VCr2Re9B4 (Amm2)

The starting structure is that of VRe11B4 (Amm2), with the Re on one of its sites replaced by Cr.

Method
VASP relaxed the atoms and the lattice in PBE, with PBE PAW potentials (B, V_pv, Cr_pv, Re), a 520 eV cutoff, Gaussian smearing of 0.1 eV and 2×10×10 k-points along the computed cell's own vectors. The spins are collinear and spin–orbit coupling is left out, so no moment has an orbital part. An atom's moment is the part within a sphere round it, so the atoms' moments needn't add up to the cell's.

Computing times, on virtual CPUs of a shared Intel Xeon server
Method | k-points | Work | Runs | Total CPU time
PBE (VASP) | 2×10×10 | 1 cell of 16 atoms, relaxed | 5 | 6.7 h
A total includes any relaxation, mostly from another method's geometry, and further runs for band edges, spin states, other properties or references, whose cells and meshes can differ.

The PBE formation energy is against the pure elements, each relaxed by the same method, and has no fitted corrections. In a test on known compounds, such values lay typically 0.05 eV per atom from measured enthalpies, and over 0.18 in one case of ten. It doesn't show whether the crystal is stable against other compounds.

Structure
The crystal is orthorhombic (Amm2). Its 16-atom cell in POSCAR format:
VCr2Re9B4
1.0
14.2752 0 0
0 1.4635 4.6231
0 -1.4635 4.6231
B V Cr Re
4 1 2 9
Direct
0 0.7448 0.7448
0.5 0.7418 0.7418
0.752 0.2487 0.2487
0.248 0.2487 0.2487
0 0.4312 0.4312
0.7506 0.5732 0.5732
0.2494 0.5732 0.5732
0.9025 0.1364 0.1364
0.4004 0.1362 0.1362
0.8479 0.8652 0.8652
0.3413 0.8674 0.8674
0.0975 0.1364 0.1364
0.5996 0.1362 0.1362
0.6587 0.8674 0.8674
0.1521 0.8652 0.8652
0.5 0.4279 0.4279

Spin moments in μB, in the same order of atoms:
PBE: 0.00 0.00 0.00 0.00 0.00 0.00 0.00 0.00 0.00 0.00 0.00 0.00 0.00 0.00 0.00 0.00

Results
Property | Method and value
Net spin moment of the 16-atom cell | PBE gives 0.00 μB
Formation energy | PBE gives −0.243 eV/atom
Volume | PBE gives 12.07 Å³ per atom

In PBE the state given has no atom with a moment of 0.1 μB or more, and no gap or one of under 0.1 eV. Its spins started with sizes of 2.5 μB on V and 3 μB on Cr. The crystal was first relaxed from a start with parallel spins, and two other patterns of signs were then tried at that geometry. Both ended with much the same moments as the first. An order that wasn't tried may lie lower. The relaxation kept the symmetry of the atoms and their starting spins. Any distortions of under 0.02 Å were then averaged out.